Relaxed structures: Al2CO

Biaxial strain was applied to Al2CO in the (11-20) plane. Positive strain is tensile. Indices refer to the conventional cell of the ordered crystal (R-3m). The atoms and the rest of the lattice relaxed, so that the only stress is the imposed one.

Al2CO (R-3m), relaxed in HSE06 (our DFT code):
{"group": "R-3m", "cell": {"a": 3.058, "c": 29.216}, "sites": [["Al", "3a", 0, 0, 0], ["Al", "3b", 0, 0, 0.5], ["Al", "6c", 0, 0, 0.2374], ["C", "6c", 0, 0, 0.1226], ["O", "6c", 0, 0, 0.302]]}

Al2CO (R-3m), relaxed in vdW-DF (SIESTA):
{"group": "R-3m", "cell": {"a": 3.111, "c": 29.867}, "sites": [["Al", "3a", 0, 0, 0], ["Al", "3b", 0, 0, 0.5], ["Al", "6c", 0, 0, 0.2371], ["C", "6c", 0, 0, 0.1225], ["O", "6c", 0, 0, 0.3017]]}

Al2CO (R-3m), +1% biaxial strain in the (11-20) plane, relaxed in HSE06 (our DFT code):
{"group": "C2/m", "cell": {"a": 5.35, "b": 3.042, "c": 9.996, "beta": 100.28}, "sites": [["Al", "2a", 0, 0, 0], ["Al", "2d", 0, 0.5, 0.5], ["Al", "4i", 0.2398, 0, 0.712], ["C", "4i", 0.1187, 0, 0.3678], ["O", "4i", 0.1964, 0.5, 0.0942]]}

Al2CO (R-3m), +1% biaxial strain in the (11-20) plane, relaxed in PBEsol (our DFT code):
{"group": "C2/m", "cell": {"a": 5.366, "b": 3.052, "c": 10.026, "beta": 100.28}, "sites": [["Al", "2a", 0, 0, 0], ["Al", "2d", 0, 0.5, 0.5], ["Al", "4i", 0.2395, 0, 0.7119], ["C", "4i", 0.1192, 0, 0.3686], ["O", "4i", 0.1966, 0.5, 0.0942]]}

Al2CO (R-3m), +1% biaxial strain in the (11-20) plane, relaxed in r2SCAN (our DFT code):
{"group": "C2/m", "cell": {"a": 5.357, "b": 3.047, "c": 10.01, "beta": 100.28}, "sites": [["Al", "2a", 0, 0, 0], ["Al", "2d", 0, 0.5, 0.5], ["Al", "4i", 0.2398, 0, 0.7118], ["C", "4i", 0.1186, 0, 0.3677], ["O", "4i", 0.1965, 0.5, 0.0944]]}

Al2CO (R-3m), +1% biaxial strain in the (11-20) plane, relaxed in vdW-DF (SIESTA):
{"group": "C2/m", "cell": {"a": 5.443, "b": 3.096, "c": 10.217, "beta": 100.23}, "sites": [["Al", "2a", 0, 0, 0], ["Al", "2d", 0, 0.5, 0.5], ["Al", "4i", 0.24, 0, 0.711], ["C", "4i", 0.1181, 0, 0.3677], ["O", "4i", 0.1964, 0.5, 0.0949]]}

Al2CO (R-3m), +2% biaxial strain in the (11-20) plane, relaxed in HSE06 (our DFT code):
{"group": "C2/m", "cell": {"a": 5.403, "b": 3.027, "c": 10.095, "beta": 100.28}, "sites": [["Al", "2a", 0, 0, 0], ["Al", "2d", 0, 0.5, 0.5], ["Al", "4i", 0.2426, 0, 0.7117], ["C", "4i", 0.1144, 0, 0.3679], ["O", "4i", 0.1942, 0.5, 0.0944]]}

Al2CO (R-3m), +2% biaxial strain in the (11-20) plane, relaxed in PBEsol (our DFT code):
{"group": "C2/m", "cell": {"a": 5.42, "b": 3.038, "c": 10.125, "beta": 100.28}, "sites": [["Al", "2a", 0, 0, 0], ["Al", "2d", 0, 0.5, 0.5], ["Al", "4i", 0.242, 0, 0.7116], ["C", "4i", 0.1152, 0, 0.3687], ["O", "4i", 0.1948, 0.5, 0.0944]]}

Al2CO (R-3m), +2% biaxial strain in the (11-20) plane, relaxed in r2SCAN (our DFT code):
{"group": "C2/m", "cell": {"a": 5.41, "b": 3.032, "c": 10.109, "beta": 100.28}, "sites": [["Al", "2a", 0, 0, 0], ["Al", "2d", 0, 0.5, 0.5], ["Al", "4i", 0.2428, 0, 0.7115], ["C", "4i", 0.1141, 0, 0.3677], ["O", "4i", 0.1943, 0.5, 0.0945]]}

Al2CO (R-3m), +2% biaxial strain in the (11-20) plane, relaxed in vdW-DF (SIESTA):
{"group": "C2/m", "cell": {"a": 5.496, "b": 3.081, "c": 10.318, "beta": 100.23}, "sites": [["Al", "2a", 0, 0, 0], ["Al", "2d", 0, 0.5, 0.5], ["Al", "4i", 0.2434, 0, 0.7106], ["C", "4i", 0.1131, 0, 0.3678], ["O", "4i", 0.1942, 0.5, 0.095]]}

Al2CO (R-3m), +3% biaxial strain in the (11-20) plane, relaxed in HSE06 (our DFT code):
{"group": "C2/m", "cell": {"a": 5.456, "b": 3.013, "c": 10.194, "beta": 100.28}, "sites": [["Al", "2a", 0, 0, 0], ["Al", "2d", 0, 0.5, 0.5], ["Al", "4i", 0.2461, 0, 0.7114], ["C", "4i", 0.1094, 0, 0.3679], ["O", "4i", 0.1915, 0.5, 0.0945]]}

Al2CO (R-3m), +3% biaxial strain in the (11-20) plane, relaxed in PBEsol (our DFT code):
{"group": "C2/m", "cell": {"a": 5.473, "b": 3.024, "c": 10.224, "beta": 100.28}, "sites": [["Al", "2a", 0, 0, 0], ["Al", "2d", 0, 0.5, 0.5], ["Al", "4i", 0.2453, 0, 0.7113], ["C", "4i", 0.1105, 0, 0.3687], ["O", "4i", 0.1924, 0.5, 0.0945]]}

Al2CO (R-3m), +3% biaxial strain in the (11-20) plane, relaxed in r2SCAN (our DFT code):
{"group": "C2/m", "cell": {"a": 5.463, "b": 3.018, "c": 10.208, "beta": 100.28}, "sites": [["Al", "2a", 0, 0, 0], ["Al", "2d", 0, 0.5, 0.5], ["Al", "4i", 0.2464, 0, 0.7112], ["C", "4i", 0.1091, 0, 0.3677], ["O", "4i", 0.1916, 0.5, 0.0947]]}

Al2CO (R-3m), +3% biaxial strain in the (11-20) plane, relaxed in vdW-DF (SIESTA):
{"group": "C2/m", "cell": {"a": 5.55, "b": 3.068, "c": 10.42, "beta": 100.23}, "sites": [["Al", "2a", 0, 0, 0], ["Al", "2d", 0, 0.5, 0.5], ["Al", "4i", 0.2474, 0, 0.7102], ["C", "4i", 0.1076, 0, 0.3678], ["O", "4i", 0.1914, 0.5, 0.0951]]}

Al2CO (R-3m), +3% biaxial strain in the (11-20) plane, other dimensions held, relaxed in HSE06 (our DFT code):
{"group": "C2/m", "cell": {"a": 5.456, "b": 3.058, "c": 10.194, "beta": 100.28}, "sites": [["Al", "2a", 0, 0, 0], ["Al", "2d", 0, 0.5, 0.5], ["Al", "4i", 0.2436, 0, 0.7114], ["C", "4i", 0.1132, 0, 0.3675], ["O", "4i", 0.1933, 0.5, 0.0942]]}

Al2CO (R-3m), +3% biaxial strain in the (11-20) plane, other dimensions held, relaxed in PBEsol (our DFT code):
{"group": "C2/m", "cell": {"a": 5.473, "b": 3.068, "c": 10.224, "beta": 100.28}, "sites": [["Al", "2a", 0, 0, 0], ["Al", "2d", 0, 0.5, 0.5], ["Al", "4i", 0.2431, 0, 0.7113], ["C", "4i", 0.1139, 0, 0.3683], ["O", "4i", 0.1938, 0.5, 0.0942]]}

Al2CO (R-3m), +3% biaxial strain in the (11-20) plane, other dimensions held, relaxed in r2SCAN (our DFT code):
{"group": "C2/m", "cell": {"a": 5.463, "b": 3.062, "c": 10.208, "beta": 100.28}, "sites": [["Al", "2a", 0, 0, 0], ["Al", "2d", 0, 0.5, 0.5], ["Al", "4i", 0.2438, 0, 0.7113], ["C", "4i", 0.1129, 0, 0.3673], ["O", "4i", 0.1934, 0.5, 0.0944]]}

Al2CO (R-3m), +3% biaxial strain in the (11-20) plane, other dimensions held, relaxed in vdW-DF (SIESTA):
{"group": "C2/m", "cell": {"a": 5.55, "b": 3.111, "c": 10.42, "beta": 100.23}, "sites": [["Al", "2a", 0, 0, 0], ["Al", "2d", 0, 0.5, 0.5], ["Al", "4i", 0.2445, 0, 0.7103], ["C", "4i", 0.1117, 0, 0.3674], ["O", "4i", 0.1932, 0.5, 0.0949]]}
